Trigonal Al2NP from first principles

The starting structure is that of GaN (P6_3mc), with Ga replaced by Al and half of the N replaced by P in one ordered arrangement.

How was it computed?
The geometry is from PBEsol (our DFT code, 420 eV cutoff) under symmetry constraints. Values from the machine-learned potential PET-OMAD-S, r2SCAN (our DFT code) and LDA (GPAW) follow a separate relaxation.

Computing times, on virtual CPUs of a shared Intel Xeon (Granite Rapids) server
Method | k-points | One run
PBEsol (our DFT code) | 12×12×6 | 26 s on 1 CPU
r2SCAN (our DFT code) | 12×12×6 | 21 s on 1 CPU
PET-OMAD-S | n/a | under 1 s on 1 CPU
One run is the wall time to compute the 4-atom cell from scratch, at fixed geometry with those k-points, plus any analysis of its bands, orbitals and charges, which differs between methods.

The formation energy's elemental references include orthorhombic P.

Where are the atoms?
The crystal is trigonal (P3m1). Its primitive cell in extended XYZ format, in Å:
4
Lattice="3.4574 0 0 -1.7287 2.9942 0 0 0 5.7731" pbc="T T T"
N 1.729 0.998 2.173
Al 0 0 2.647
Al 1.729 0.998 0.274
P 0 0 5.009

What is known of its stability?
At 0 K, PBEsol finds no imaginary vibration at the zone centre.

What does the calculation predict?
Property | Method and value
Formation energy (eV/atom) | PBEsol gives −0.690, PET-OMAD-S gives −0.699, r2SCAN gives −0.814, LDA gives −0.806
Volume per atom (Å³) | PBEsol gives 14.94, PET-OMAD-S gives 14.96, r2SCAN gives 14.98, LDA gives 14.65
Bulk modulus (GPa) | PBEsol gives 117, PET-OMAD-S gives 109, r2SCAN gives 122
Shear modulus (GPa) | PBEsol gives 54, PET-OMAD-S gives 45, r2SCAN gives 68
Highest TO phonon at Γ (cm⁻¹) | PBEsol gives 643, PET-OMAD-S gives 655, r2SCAN gives 661, LDA gives 659

It has no band gap in PBEsol. In GPAW, PBEsol gives a shear modulus of 48 GPa.